Monoclinic Ti4Pt3PdSi8 from first principles

Ti4Pt3PdSi8 was built from Ti4Pt3NiSi8 (Pm; itself made from PtSi by substitution) by replacing Ni by Pd.

Structure relaxed by PBE in a DFT program. Relaxed separately: the machine-learned potential PET-OMat-S and r2SCAN.

Computing times, on virtual CPUs of a shared Intel Xeon (Granite Rapids) server
Method | k-points | One run
PBE | 5×8×3 | 2.7 min on 2 CPUs
r2SCAN | 5×8×3 | 1.7 min on 2 CPUs
PET-OMat-S | n/a | 1.3 s on 1 CPU
One run is the wall time to compute the 16-atom cell from scratch, at fixed geometry with those k-points, plus any analysis of its bands, orbitals and charges, which differs between methods.

The density of states is a broadened average over interpolated bands, and can be 20% or more from the value at the Fermi level itself.

The crystal is monoclinic (Pm). Its primitive cell in POSCAR format:
Ti4Pt3PdSi8
1.0
-0.4021 0 -5.8926
0 3.6471 0
11.7754 0 -0.0336
Si Ti Pd Pt
8 4 1 3
Direct
0.9145 0.5 0.347
0.0382 0 0.1635
0.6023 0.5 0.1113
0.4276 0 0.4191
0.938 0.5 0.8306
0.1263 0 0.657
0.621 0.5 0.5833
0.2791 0 0.8934
0.2992 0.5 0.2607
0.721 0 0.9682
0.3835 0.5 0.7636
0.1797 0.5 0.022
0.6742 0 0.2531
0.2278 0.5 0.5058
0.7377 0 0.728
0.8299 0 0.4935

Property | PBE | PET-OMat-S | r2SCAN
Formation energy (eV/atom) | −0.489 | −0.503 | −0.494
Volume per atom (Å³) | 15.82 | 15.81 | 15.63
Bulk modulus (GPa) | n/a | 130 | n/a
Density of states within 0.4 eV of E_F (states/eV per atom) | 0.57 | n/a | 0.50

It has no band gap in PBE.

At 0 K, PET-OMat-S finds no imaginary vibration in a supercell of 64 atoms.